Relaxed structures: Co3Pt2Cu3

The amount of Ag in Co3Pt2Cu3 was varied, by putting it in place of one Pt atom (next to 8 Co and 4 Cu) in cells of 32 and 16 atoms. In each cell the atoms and the lattice relaxed.

Co3Pt2Cu3 (P-4m2), spin-polarized, relaxed in PBEsol (VASP):
{"group": "P-4m2", "cell": {"a": 3.642, "c": 7.272}, "sites": [["Co", "1b", 0.5, 0.5, 0], ["Co", "2g", 0, 0.5, 0.2438], ["Cu", "1c", 0.5, 0.5, 0.5], ["Cu", "2g", 0, 0.5, 0.7511], ["Pt", "1a", 0, 0, 0], ["Pt", "1d", 0, 0, 0.5]]}

Co3Pt2Cu3 (P-4m2), spin-polarized, relaxed in r2SCAN (VASP):
{"group": "P-4m2", "cell": {"a": 3.737, "c": 7.165}, "sites": [["Co", "1b", 0.5, 0.5, 0], ["Co", "2g", 0, 0.5, 0.243], ["Cu", "1c", 0.5, 0.5, 0.5], ["Cu", "2g", 0, 0.5, 0.7493], ["Pt", "1a", 0, 0, 0], ["Pt", "1d", 0, 0, 0.5]]}

Ag substituting for Pt (next to 8 Co and 4 Cu) in Co3Pt2Cu3 (P-4m2), 12.5% Ag, spin-polarized, relaxed in PBEsol (VASP):
{"group": "I-4m2", "cell": {"a": 7.294, "c": 14.541}, "sites": [["Ag", "2a", 0, 0, 0], ["Co", "8g", 0.2477, 0.2477, 0.5], ["Co", "8i", 0, 0.2501, 0.622], ["Co", "8i", 0, 0.2541, 0.123], ["Cu", "8h", 0.2498, 0.2502, 0.75], ["Cu", "8i", 0, 0.2489, 0.3752], ["Cu", "8i", 0, 0.25, 0.8756], ["Pt", "2b", 0, 0, 0.5], ["Pt", "2c", 0, 0.5, 0.25], ["Pt", "2d", 0, 0.5, 0.75], ["Pt", "4e", 0, 0, 0.2487], ["Pt", "4f", 0, 0.5, 0.5003]]}

Ag substituting for Pt (next to 8 Co and 4 Cu) in Co3Pt2Cu3 (P-4m2), 25% Ag, spin-polarized, relaxed in PBEsol (VASP):
{"group": "I-42m", "cell": {"a": 5.172, "c": 14.492}, "sites": [["Ag", "2a", 0, 0, 0], ["Co", "4c", 0, 0.5, 0], ["Co", "8i", 0.2455, 0.2455, 0.6232], ["Cu", "4d", 0, 0.5, 0.25], ["Cu", "8i", 0.2494, 0.2494, 0.3753], ["Pt", "2b", 0, 0, 0.5], ["Pt", "4e", 0, 0, 0.2478]]}

Ag substituting for Pt (next to 8 Co and 4 Cu) in Co3Pt2Cu3 (P-4m2), 25% Ag, spin-polarized, relaxed in r2SCAN (VASP):
{"group": "I-42m", "cell": {"a": 5.268, "c": 14.463}, "sites": [["Ag", "2a", 0, 0, 0], ["Co", "4c", 0, 0.5, 0], ["Co", "8i", 0.2447, 0.2447, 0.6248], ["Cu", "4d", 0, 0.5, 0.25], ["Cu", "8i", 0.249, 0.249, 0.3744], ["Pt", "2b", 0, 0, 0.5], ["Pt", "4e", 0, 0, 0.2474]]}
